Relaxed structures: GeSi5

In GeSi5, one Ge atom in 4 was replaced by N or Al. All runs used one cell of 24 atoms, in which the atoms and the lattice relaxed.

N substituting for Ge in GeSi5 (P2/m), 1 in 4, spin-polarized, relaxed in PBEsol (VASP):
24
Lattice="-5.3956 3.7825 -0.1002 5.3956 3.7825 0.1002 -0.214 -3.7825 -11.4473" pbc="T T T"
Si -2.228 -1.837 -10.566
Si -0.793 0 -10.607
Si -2.228 1.837 -10.566
Si 4.449 0 -10.345
Si 0.548 0 -8.678
Si -3.614 1.816 -8.68
Si 1.782 1.967 -8.58
Si 0.307 3.782 -8.453
Ge -0.777 0 -6.721
Si -2.338 1.762 -6.716
Si 3.058 2.02 -6.616
Ge -1.118 3.782 -6.503
Ge 0.656 0 -4.716
Si -3.555 1.571 -4.732
Si 1.841 2.211 -4.632
N 0.925 3.782 -4.346
Si -0.44 3.782 -3.14
Si -1.961 1.946 -3.018
Si 3.434 1.836 -2.918
Si -0.723 0 -2.791
Si 0.766 3.782 -1.092
Si 2.089 1.838 -0.981
Si -4.735 3.782 -0.991
Si 2.089 5.727 -0.981

Al substituting for Ge in GeSi5 (P2/m), 1 in 4, relaxed in PBEsol (VASP):
24
Lattice="-5.4623 3.8776 0.0015 5.4623 3.8776 -0.0015 0.0031 -3.8776 -11.6507" pbc="T T T"
Si -2.047 -1.939 -10.688
Si -0.693 0 -10.659
Si 4.771 0 -10.728
Si -2.047 1.939 -10.688
Si 0.691 0 -8.759
Si -3.428 1.934 -8.763
Si 2.034 1.943 -8.765
Si 0.68 3.878 -8.824
Ge -0.664 3.878 -6.863
Ge -0.704 0 -6.814
Si 3.377 1.917 -6.825
Si -2.085 1.961 -6.823
Ge 0.712 0 -4.819
Si 2.124 1.921 -4.842
Si -3.338 1.957 -4.841
Al 0.687 3.878 -4.818
Si -0.699 0 -2.882
Si 3.424 1.926 -2.882
Si -2.038 1.952 -2.881
Si -0.686 3.878 -2.816
Si 2.035 1.945 -0.966
Si -4.775 3.878 -0.981
Si 2.035 5.81 -0.966
Si 0.674 3.878 -0.916
